Relaxed structures: Cd2HgTe3

Films of Cd2HgTe3 were cut with (010), (100) or (110) faces. Each has the bulk's composition, and bare surfaces. Indices refer to the conventional cell of the ordered crystal (Cmc21). On the hexagonal axes of the simpler crystal in which Cd and Hg aren't told apart, (010) is of the type {10-10}, (100) is of the type {11-20} and (110) is of the type {11-20}. The in-plane lattice was held at the bulk's, and all atoms relaxed.

Cd2HgTe3 (Cmc21), relaxed in HSE06:
{"group": "Cmc2_1", "cell": {"a": 13.905, "b": 8.028, "c": 7.605}, "sites": [["Cd", "8b", 0.1668, 0.3332, 0.5006], ["Hg", "4a", 0, 0.1665, 0], ["Te", "4a", 0, 0.1666, 0.6259], ["Te", "8b", 0.1666, 0.3334, 0.1263]]}

Cd2HgTe3 (Cmc21), relaxed in r2SCAN+rVV10:
{"group": "Cmc2_1", "cell": {"a": 13.804, "b": 7.969, "c": 7.565}, "sites": [["Cd", "8b", 0.1669, 0.3334, 0.5005], ["Hg", "4a", 0, 0.1665, 0.9992], ["Te", "4a", 0, 0.1672, 0.6253], ["Te", "8b", 0.1668, 0.3337, 0.1271]]}

The (010) surface of Cd2HgTe3 (Cmc21), 11.9 Å film, relaxed in HSE06:
36
Lattice="7.605 0 0 0 13.905 0 0 0 22.2739" pbc="T T F"
Te 0.869 0 6.204
Te 0.896 4.605 6.193
Te 0.896 9.3 6.193
Hg 3.403 0 7.137
Cd 3.454 4.646 7.138
Cd 3.454 9.259 7.138
Hg 0.286 6.952 7.586
Cd 0.165 2.311 7.677
Cd 0.165 11.594 7.677
Te 4.873 6.952 7.834
Te 4.84 2.307 7.852
Te 4.84 11.598 7.852
Te 1.034 2.31 10.406
Te 1.023 6.952 10.375
Te 1.034 11.595 10.406
Hg 3.871 6.952 10.524
Cd 3.891 2.313 10.557
Cd 3.891 11.591 10.557
Hg 0.068 0 11.75
Cd 0.088 4.639 11.717
Cd 0.088 9.266 11.717
Te 4.825 0 11.899
Te 4.836 4.643 11.868
Te 4.836 9.262 11.868
Te 1.071 0 14.44
Te 1.038 4.645 14.422
Te 1.038 9.26 14.422
Cd 3.968 4.642 14.597
Cd 3.968 9.263 14.597
Hg 4.088 0 14.688
Cd 7.257 2.306 15.136
Hg 7.205 6.952 15.137
Cd 7.257 11.598 15.136
Te 4.699 2.347 16.081
Te 4.672 6.952 16.07
Te 4.699 11.558 16.081

The (010) surface of Cd2HgTe3 (Cmc21), 11.9 Å film, relaxed in PBEsol:
36
Lattice="7.531 0 0 0 13.7566 0 0 0 22.2739" pbc="T T F"
Te 0.874 4.553 6.238
Te 0.874 9.204 6.238
Te 0.842 0 6.251
Hg 3.359 0 7.209
Cd 3.4 4.597 7.216
Cd 3.4 9.16 7.216
Cd 0.179 2.286 7.729
Hg 0.286 6.878 7.652
Cd 0.179 11.471 7.729
Te 4.811 2.289 7.883
Te 4.842 6.878 7.856
Te 4.811 11.468 7.883
Te 1.029 2.288 10.419
Te 1.009 6.878 10.399
Te 1.029 11.469 10.419
Cd 3.855 2.294 10.547
Hg 3.835 6.878 10.513
Cd 3.855 11.463 10.547
Cd 0.089 4.584 11.726
Cd 0.089 9.172 11.726
Hg 0.069 0 11.76
Te 4.774 0 11.875
Te 4.795 4.591 11.855
Te 4.795 9.166 11.855
Te 1.077 0 14.418
Te 1.046 4.59 14.391
Te 1.046 9.167 14.391
Cd 3.944 4.592 14.545
Cd 3.944 9.164 14.545
Hg 4.051 0 14.622
Cd 7.165 2.282 15.058
Hg 7.124 6.878 15.065
Cd 7.165 11.475 15.058
Te 4.639 2.326 16.036
Te 4.608 6.878 16.023
Te 4.639 11.431 16.036

The (010) surface of Cd2HgTe3 (Cmc21), 11.9 Å film, relaxed in r2SCAN:
36
Lattice="7.6088 0 0 0 13.9001 0 0 0 22.2739" pbc="T T F"
Te 0.85 0 6.206
Te 0.891 4.595 6.191
Te 0.891 9.305 6.191
Hg 3.379 0 7.169
Cd 3.437 4.648 7.174
Cd 3.437 9.252 7.174
Hg 0.324 6.95 7.599
Cd 0.171 2.309 7.691
Cd 0.171 11.591 7.691
Te 4.848 2.31 7.847
Te 4.886 6.95 7.817
Te 4.848 11.59 7.847
Te 1.041 2.311 10.41
Te 1.02 6.95 10.391
Te 1.041 11.589 10.41
Cd 3.897 2.318 10.546
Hg 3.876 6.95 10.504
Cd 3.897 11.582 10.546
Cd 0.093 4.632 11.728
Cd 0.093 9.268 11.728
Hg 0.072 0 11.77
Te 4.825 0 11.883
Te 4.846 4.639 11.864
Te 4.846 9.261 11.864
Te 1.044 4.64 14.427
Te 1.044 9.261 14.427
Te 1.082 0 14.457
Cd 3.975 4.641 14.583
Cd 3.975 9.26 14.583
Hg 4.128 0 14.675
Cd 7.241 2.302 15.1
Hg 7.183 6.95 15.105
Cd 7.241 11.598 15.1
Te 4.696 2.355 16.083
Te 4.654 6.95 16.068
Te 4.696 11.545 16.083

The (010) surface of Cd2HgTe3 (Cmc21), 11.9 Å film, relaxed in r2SCAN+rVV10:
36
Lattice="7.5649 0 0 0 13.803 0 0 0 22.2739" pbc="T T F"
Te 0.839 0 6.213
Te 0.879 4.565 6.199
Te 0.879 9.238 6.199
Hg 3.348 0 7.209
Cd 3.405 4.615 7.213
Cd 3.405 9.187 7.213
Hg 0.326 6.901 7.624
Cd 0.174 2.293 7.706
Cd 0.174 11.51 7.706
Te 4.869 6.901 7.84
Te 4.827 2.294 7.873
Te 4.827 11.509 7.873
Te 1.039 2.292 10.407
Te 1.018 6.901 10.391
Te 1.039 11.511 10.407
Hg 3.856 6.901 10.506
Cd 3.877 2.305 10.553
Cd 3.877 11.498 10.553
Cd 0.095 4.596 11.721
Cd 0.095 9.207 11.721
Hg 0.074 0 11.768
Te 4.8 0 11.883
Te 4.822 4.61 11.867
Te 4.822 9.193 11.867
Te 1.087 0 14.433
Te 1.044 4.608 14.401
Te 1.044 9.195 14.401
Hg 4.108 0 14.65
Cd 3.956 4.608 14.568
Cd 3.956 9.195 14.568
Cd 7.188 2.286 15.061
Hg 7.13 6.901 15.065
Cd 7.188 11.517 15.061
Te 4.662 2.336 16.075
Te 4.622 6.901 16.061
Te 4.662 11.467 16.075

The (100) surface of Cd2HgTe3 (Cmc21), 13.8 Å film, relaxed in HSE06:
24
Lattice="8.0278 0 0 0 7.605 0 0 0 24.4709" pbc="T T F"
Te 1.435 0.968 6.237
Te 6.593 4.771 6.237
Cd 0.927 3.569 7.037
Cd 7.101 7.371 7.037
Hg 2.596 0.072 8.614
Hg 5.431 3.874 8.614
Te 5.324 1.007 8.802
Te 2.704 4.81 8.802
Te 1.342 1.011 11.026
Te 6.686 4.813 11.026
Cd 6.683 0.064 11.132
Cd 1.345 3.866 11.132
Cd 2.669 0.064 13.339
Cd 5.359 3.866 13.339
Te 5.356 1.011 13.445
Te 2.672 4.813 13.445
Te 1.31 1.007 15.669
Te 6.718 4.81 15.669
Hg 6.61 0.072 15.857
Hg 1.418 3.874 15.857
Cd 4.941 3.569 17.434
Cd 3.087 7.371 17.434
Te 5.449 0.968 18.234
Te 2.579 4.771 18.234

The (100) surface of Cd2HgTe3 (Cmc21), 13.8 Å film, relaxed in PBEsol:
24
Lattice="7.9422 0 0 0 7.531 0 0 0 24.4709" pbc="T T F"
Te 1.419 0.971 6.283
Te 6.524 4.736 6.283
Cd 0.9 3.534 7.129
Cd 7.042 7.299 7.129
Hg 2.54 0.058 8.652
Hg 5.402 3.823 8.652
Te 5.25 0.992 8.848
Te 2.692 4.758 8.848
Te 1.324 1.006 11.043
Te 6.618 4.771 11.043
Cd 6.613 0.065 11.141
Cd 1.329 3.83 11.141
Cd 2.642 0.065 13.33
Cd 5.3 3.83 13.33
Te 5.296 1.006 13.428
Te 2.647 4.771 13.428
Te 1.279 0.992 15.623
Te 6.663 4.758 15.623
Hg 6.511 0.058 15.819
Hg 1.431 3.823 15.819
Cd 4.871 3.534 17.342
Cd 3.071 7.299 17.342
Te 5.39 0.971 18.188
Te 2.553 4.736 18.188

The (100) surface of Cd2HgTe3 (Cmc21), 13.8 Å film, relaxed in r2SCAN:
24
Lattice="8.0247 0 0 0 7.6088 0 0 0 24.4709" pbc="T T F"
Te 1.428 0.978 6.223
Te 6.597 4.783 6.223
Cd 0.913 3.567 7.07
Cd 7.111 7.371 7.07
Hg 2.558 0.061 8.609
Hg 5.466 3.865 8.609
Te 5.309 1 8.806
Te 2.716 4.805 8.806
Te 1.336 1.018 11.031
Te 6.689 4.823 11.031
Cd 6.677 0.069 11.129
Cd 1.347 3.873 11.129
Cd 2.665 0.069 13.342
Cd 5.36 3.873 13.342
Te 5.348 1.018 13.44
Te 2.677 4.823 13.44
Te 1.297 1 15.665
Te 6.728 4.805 15.665
Hg 6.571 0.061 15.862
Hg 1.454 3.865 15.862
Cd 4.926 3.567 17.401
Cd 3.099 7.371 17.401
Te 5.44 0.978 18.247
Te 2.585 4.783 18.247

The (100) surface of Cd2HgTe3 (Cmc21), 13.8 Å film, relaxed in r2SCAN+rVV10:
24
Lattice="7.9692 0 0 0 7.5649 0 0 0 24.4709" pbc="T T F"
Te 1.429 0.971 6.242
Te 6.541 4.753 6.242
Cd 0.899 3.542 7.11
Cd 7.07 7.324 7.11
Hg 2.532 0.058 8.627
Hg 5.437 3.84 8.627
Te 5.267 0.996 8.832
Te 2.702 4.778 8.832
Te 1.326 1.017 11.033
Te 6.643 4.799 11.033
Cd 6.629 0.072 11.14
Cd 1.34 3.854 11.14
Cd 2.644 0.072 13.331
Cd 5.325 3.854 13.331
Te 5.311 1.017 13.437
Te 2.659 4.799 13.437
Te 1.282 0.996 15.639
Te 6.687 4.778 15.639
Hg 6.517 0.058 15.844
Hg 1.453 3.84 15.844
Cd 4.884 3.542 17.361
Cd 3.085 7.324 17.361
Te 5.413 0.971 18.229
Te 2.556 4.753 18.229

The (110) surface of Cd2HgTe3 (Cmc21), 13.8 Å film, relaxed in HSE06:
24
Lattice="7.605 0 0 0 8.028 0 0 0 24.468" pbc="T T F"
Te 4.768 4.557 6.257
Te 0.948 7.477 6.263
Cd 7.359 5.112 7.041
Hg 3.528 6.893 7.004
Cd 3.891 3.358 8.648
Cd 0.076 0.636 8.661
Te 4.813 0.654 8.772
Te 1.022 3.336 8.797
Te 4.823 4.674 11.022
Te 1.02 7.367 11.035
Hg 0.073 4.679 11.145
Cd 3.875 7.364 11.12
Cd 0.072 0.664 13.348
Hg 3.875 3.349 13.323
Te 4.823 0.661 13.433
Te 1.021 3.354 13.446
Te 4.824 4.692 15.671
Te 1.011 7.374 15.696
Cd 0.088 4.67 15.82
Cd 3.878 7.392 15.807
Cd 3.556 2.916 17.427
Hg 7.331 1.135 17.464
Te 4.751 0.551 18.205
Te 0.965 3.471 18.211

The (110) surface of Cd2HgTe3 (Cmc21), 13.8 Å film, relaxed in PBEsol:
24
Lattice="7.531 0 0 0 7.9423 0 0 0 24.468" pbc="T T F"
Te 4.727 4.502 6.306
Te 0.935 7.394 6.317
Cd 7.282 5.062 7.134
Hg 3.497 6.818 7.092
Cd 0.073 0.612 8.698
Cd 3.852 3.341 8.682
Te 4.772 0.666 8.822
Te 1.019 3.281 8.84
Te 4.77 4.627 11.032
Te 1.014 7.294 11.048
Hg 0.067 4.635 11.149
Cd 3.836 7.285 11.129
Cd 0.07 0.658 13.339
Hg 3.832 3.308 13.319
Te 4.779 0.649 13.42
Te 1.005 3.315 13.436
Te 4.784 4.662 15.628
Te 1.007 7.276 15.646
Cd 0.086 4.601 15.786
Cd 3.838 7.331 15.77
Cd 3.516 2.881 17.334
Hg 7.263 1.124 17.376
Te 4.7 0.548 18.151
Te 0.961 3.441 18.162

The (110) surface of Cd2HgTe3 (Cmc21), 13.8 Å film, relaxed in r2SCAN:
24
Lattice="7.6088 0 0 0 8.0251 0 0 0 24.468" pbc="T T F"
Te 4.776 4.548 6.252
Te 0.943 7.475 6.263
Hg 3.52 6.874 7.032
Cd 7.351 5.124 7.078
Cd 3.894 3.363 8.645
Cd 0.076 0.631 8.663
Te 4.821 0.66 8.779
Te 1.029 3.328 8.799
Te 4.824 4.678 11.015
Te 1.027 7.369 11.034
Hg 0.074 4.678 11.149
Cd 3.879 7.365 11.12
Cd 0.075 0.66 13.348
Hg 3.878 3.347 13.319
Te 4.832 0.656 13.434
Te 1.019 3.348 13.453
Te 4.833 4.697 15.669
Te 1.016 7.365 15.689
Cd 0.09 4.663 15.823
Cd 3.881 7.394 15.805
Hg 7.324 1.151 17.436
Cd 3.547 2.902 17.39
Te 4.747 0.55 18.205
Te 0.971 3.477 18.216

The (110) surface of Cd2HgTe3 (Cmc21), 13.8 Å film, relaxed in r2SCAN+rVV10:
24
Lattice="7.5649 0 0 0 7.9692 0 0 0 24.468" pbc="T T F"
Te 4.743 4.507 6.268
Te 0.936 7.432 6.279
Cd 7.302 5.095 7.116
Hg 3.497 6.823 7.076
Cd 0.078 0.625 8.676
Cd 3.871 3.342 8.658
Te 4.796 0.656 8.809
Te 1.024 3.307 8.827
Te 4.8 4.644 11.014
Te 1.025 7.317 11.033
Cd 3.858 7.314 11.137
Hg 0.074 4.645 11.166
Cd 0.076 0.656 13.331
Hg 3.856 3.324 13.302
Te 4.807 0.652 13.435
Te 1.018 3.325 13.454
Te 4.806 4.663 15.641
Te 1.014 7.313 15.659
Cd 0.089 4.628 15.81
Cd 3.861 7.344 15.792
Hg 7.28 1.146 17.392
Cd 3.519 2.874 17.352
Te 4.719 0.537 18.189
Te 0.96 3.462 18.2
